Sr3NiO4 (Pm-3m)

This crystal was modelled from SrO (Fm-3m) by replacing 25% of the Sr by Pb in an ordered pattern, then replacing Pb by Ni.

Method
Our DFT code relaxed the cell in HSE06, with our DFT code's soft PAW datasets, plane waves to 420 eV, Gaussian smearing of 0.02 eV. That geometry also served for PBEsol+SOC (VASP). A copy was also relaxed with r2SCAN (our DFT code).

Computing times, on virtual CPUs of a shared AMD EPYC server
Method | k-points | One run
HSE06 (our DFT code) | 5×5×5 | 62 s on 2 CPUs
r2SCAN (our DFT code) | 5×5×5 | 21 s on 1 CPU
PBEsol+SOC (VASP) | 5×5×5 | not given
r2SCAN+rVV10 (VASP) | 5×5×5 | not given
TASK (GPAW) | 5×5×5 | not given
LC-ωPBE (VASP) | 3×3×3 | not given
PBEsol+DMFT (w2dynamics) | 10×10×10 | not given
One run is the wall time to compute the 8-atom cell from scratch, at fixed geometry with those k-points, plus any analysis of its bands, orbitals and charges, which differs between methods. DMFT's k-points and times are for primitive cells, which can have fewer atoms, and one run covers its bands and all the iterations of its loop.

A machine-learned potential finds that this structure, once disturbed, distorts and gains at least 141 meV per atom. Bulk Sr3NiO4 was computed with parallel spins. At its relaxed geometry under PBEsol, the lower of two antiparallel starts ends about 185 meV per magnetic atom lower, so the moment, gap and stability given are not the ground state's.

Structure
The crystal is cubic, Pm-3m (No. 221), with a = 4.972 Å. Its sites are O 1b (1/2, 1/2, 1/2), 3d (0, 0, 1/2); Ni 1a (0, 0, 0); Sr 3c (0, 1/2, 1/2). Sr has 6 O at 2.49 Å; Ni has 6 O at 2.49 Å.

Properties
Property | HSE06 | r2SCAN | PBEsol+SOC
Band gap (eV) | 2.45 | 0.74 | 0.00
Formation energy (eV/atom) | −2.187 | −2.258 | n/a
Spin moment per atom (μB) | 0.25 | 0.25 | 0.25
Volume per atom (Å³) | 15.37 | 15.44 | n/a
Harmonic-mean hole mass (m_e) | 0.95 | 0.99 | n/a

LC-ωPBE typically makes a semiconductor's gap 4.5 eV too wide. The hybrid LC-ωPBE in the program VASP disagrees on the band gap, giving 7.40 eV. Local-orbital PBEsol in the program CP2K has no result, as it didn't converge within the allowed steps. Dynamical mean-field theory (PBEsol+DMFT in w2dynamics; U = 8.9 eV and J = 0.93 eV on Ni d; a static U of 8 eV on O p) describes the paramagnet at 600 K. Such results depend on U and J, and a gap is typically 0.6 eV off. The paramagnet is an insulator, whose gap is set by a wide band with few states. It has a gap of about 3.4 eV and unscreened d moments of up to 1.9 μB.

Stability
At 0 K, PBEsol in our DFT code finds it unstable in this magnetic order.